Relaxed structures: Pd2Cu3Ga8

Films of Pd2Cu3Ga8 with (010) faces were cut to different thicknesses. Each has the bulk's composition, and bare surfaces. Indices refer to the conventional cell of the ordered crystal (Cmmm). The in-plane lattice was held at the bulk's, and all atoms relaxed.

Pd2Cu3Ga8 (Cmmm), relaxed in PBEsol:
{"group": "Cmmm", "cell": {"a": 8.144, "b": 12.677, "c": 3.934}, "sites": [["Cu", "2a", 0, 0, 0], ["Cu", "4h", 0.2264, 0, 0.5], ["Ga", "4j", 0, 0.14, 0.5], ["Ga", "4j", 0, 0.3965, 0.5], ["Ga", "8p", 0.2421, 0.1287, 0], ["Pd", "4i", 0, 0.2679, 0]]}

The (010) surface of Pd2Cu3Ga8 (Cmmm), 6.1 Å film, relaxed in r2SCAN:
13
Lattice="8.1418 0 0 0 3.9415 0 0 0 18.8713" pbc="T T F"
Pd 0 0 6.725
Ga 4.071 1.971 7.508
Ga 2.275 0 7.62
Ga 5.867 0 7.62
Ga 0 1.971 8.177
Cu 4.071 0 9.436
Cu 2.343 1.971 9.436
Cu 5.798 1.971 9.436
Ga 0 1.971 10.695
Ga 2.275 0 11.252
Ga 5.867 0 11.252
Ga 4.071 1.971 11.364
Pd 0 0 12.146

The (010) surface of Pd2Cu3Ga8 (Cmmm), 6.1 Å film, relaxed in PBEsol:
13
Lattice="8.143 0 0 0 3.933 0 0 0 18.8713" pbc="T T F"
Pd 0 0 6.733
Ga 4.071 1.967 7.508
Ga 2.249 0 7.66
Ga 5.894 0 7.66
Ga 0 1.967 8.175
Cu 4.071 0 9.436
Cu 2.346 1.967 9.436
Cu 5.797 1.967 9.436
Ga 0 1.967 10.696
Ga 2.249 0 11.212
Ga 5.894 0 11.212
Ga 4.071 1.967 11.363
Pd 0 0 12.138

The (010) surface of Pd2Cu3Ga8 (Cmmm), 12.3 Å film, relaxed in r2SCAN:
26
Lattice="8.1418 0 0 0 3.9415 0 0 0 25.0128" pbc="T T F"
Pd 0 0 6.619
Ga 2.274 0 7.554
Ga 5.868 0 7.554
Ga 4.071 1.971 7.572
Ga 0 1.971 8.027
Cu 2.231 1.971 9.367
Cu 5.91 1.971 9.367
Cu 4.071 0 9.454
Ga 0 1.971 10.632
Ga 2.053 0 10.959
Ga 6.089 0 10.959
Ga 4.071 1.971 11.114
Pd 0 0 12.328
Pd 4.071 0 12.685
Ga 0 1.971 13.899
Ga 2.018 0 14.054
Ga 6.124 0 14.054
Ga 4.071 1.971 14.381
Cu 0 0 15.559
Cu 1.839 1.971 15.646
Cu 6.302 1.971 15.646
Ga 4.071 1.971 16.986
Ga 0 1.971 17.441
Ga 1.797 0 17.458
Ga 6.345 0 17.458
Pd 4.071 0 18.394

The (010) surface of Pd2Cu3Ga8 (Cmmm), 12.3 Å film, relaxed in PBEsol:
26
Lattice="8.143 0 0 0 3.933 0 0 0 25.0128" pbc="T T F"
Pd 0 0 6.653
Ga 2.259 0 7.597
Ga 5.884 0 7.597
Ga 4.071 1.967 7.581
Ga 0 1.967 8.059
Cu 2.234 1.967 9.379
Cu 5.909 1.967 9.379
Cu 4.071 0 9.476
Ga 0 1.967 10.663
Ga 2.045 0 10.963
Ga 6.098 0 10.963
Ga 4.071 1.967 11.118
Pd 0 0 12.344
Pd 4.071 0 12.669
Ga 0 1.967 13.895
Ga 2.026 0 14.05
Ga 6.117 0 14.05
Ga 4.071 1.967 14.35
Cu 0 0 15.537
Cu 1.837 1.967 15.634
Cu 6.306 1.967 15.634
Ga 4.071 1.967 16.954
Ga 1.812 0 17.416
Ga 6.331 0 17.416
Ga 0 1.967 17.432
Pd 4.071 0 18.36

The (010) surface of Pd2Cu3Ga8 (Cmmm), 18.4 Å film, relaxed in r2SCAN:
39
Lattice="8.1418 0 0 0 3.9415 0 0 0 31.1542" pbc="T T F"
Pd 0 0 6.506
Ga 2.272 0 7.441
Ga 5.87 0 7.441
Ga 4.071 1.971 7.454
Ga 0 1.971 7.919
Cu 2.234 1.971 9.25
Cu 5.908 1.971 9.25
Cu 4.071 0 9.355
Ga 0 1.971 10.519
Ga 2.045 0 10.827
Ga 6.097 0 10.827
Ga 4.071 1.971 11.002
Pd 0 0 12.2
Pd 4.071 0 12.573
Ga 0 1.971 13.82
Ga 1.981 0 13.937
Ga 6.161 0 13.937
Ga 4.071 1.971 14.239
Cu 0 0 15.577
Cu 1.875 1.971 15.577
Cu 6.267 1.971 15.577
Ga 4.071 1.971 16.916
Ga 1.981 0 17.217
Ga 6.161 0 17.217
Ga 0 1.971 17.335
Pd 4.071 0 18.581
Pd 0 0 18.954
Ga 4.071 1.971 20.152
Ga 2.045 0 20.327
Ga 6.097 0 20.327
Ga 0 1.971 20.636
Cu 4.071 0 21.799
Cu 2.234 1.971 21.904
Cu 5.908 1.971 21.904
Ga 0 1.971 23.236
Ga 2.272 0 23.714
Ga 5.87 0 23.714
Ga 4.071 1.971 23.701
Pd 0 0 24.648

The (010) surface of Pd2Cu3Ga8 (Cmmm), 18.4 Å film, relaxed in PBEsol:
39
Lattice="8.143 0 0 0 3.933 0 0 0 31.1542" pbc="T T F"
Pd 0 0 6.554
Ga 2.254 0 7.505
Ga 5.889 0 7.505
Ga 4.071 1.967 7.489
Ga 0 1.967 7.966
Cu 2.238 1.967 9.287
Cu 5.905 1.967 9.287
Cu 4.071 0 9.391
Ga 0 1.967 10.56
Ga 2.046 0 10.858
Ga 6.097 0 10.858
Ga 4.071 1.967 11.034
Pd 0 0 12.223
Pd 4.071 0 12.593
Ga 0 1.967 13.825
Ga 1.983 0 13.948
Ga 6.16 0 13.948
Ga 4.071 1.967 14.245
Cu 0 0 15.577
Cu 1.866 1.967 15.577
Cu 6.277 1.967 15.577
Ga 4.071 1.967 16.909
Ga 1.983 0 17.206
Ga 6.16 0 17.206
Ga 0 1.967 17.329
Pd 4.071 0 18.561
Pd 0 0 18.931
Ga 4.071 1.967 20.12
Ga 2.046 0 20.297
Ga 6.097 0 20.297
Ga 0 1.967 20.594
Cu 4.071 0 21.763
Cu 2.238 1.967 21.867
Cu 5.905 1.967 21.867
Ga 0 1.967 23.189
Ga 2.254 0 23.65
Ga 5.889 0 23.65
Ga 4.071 1.967 23.665
Pd 0 0 24.6
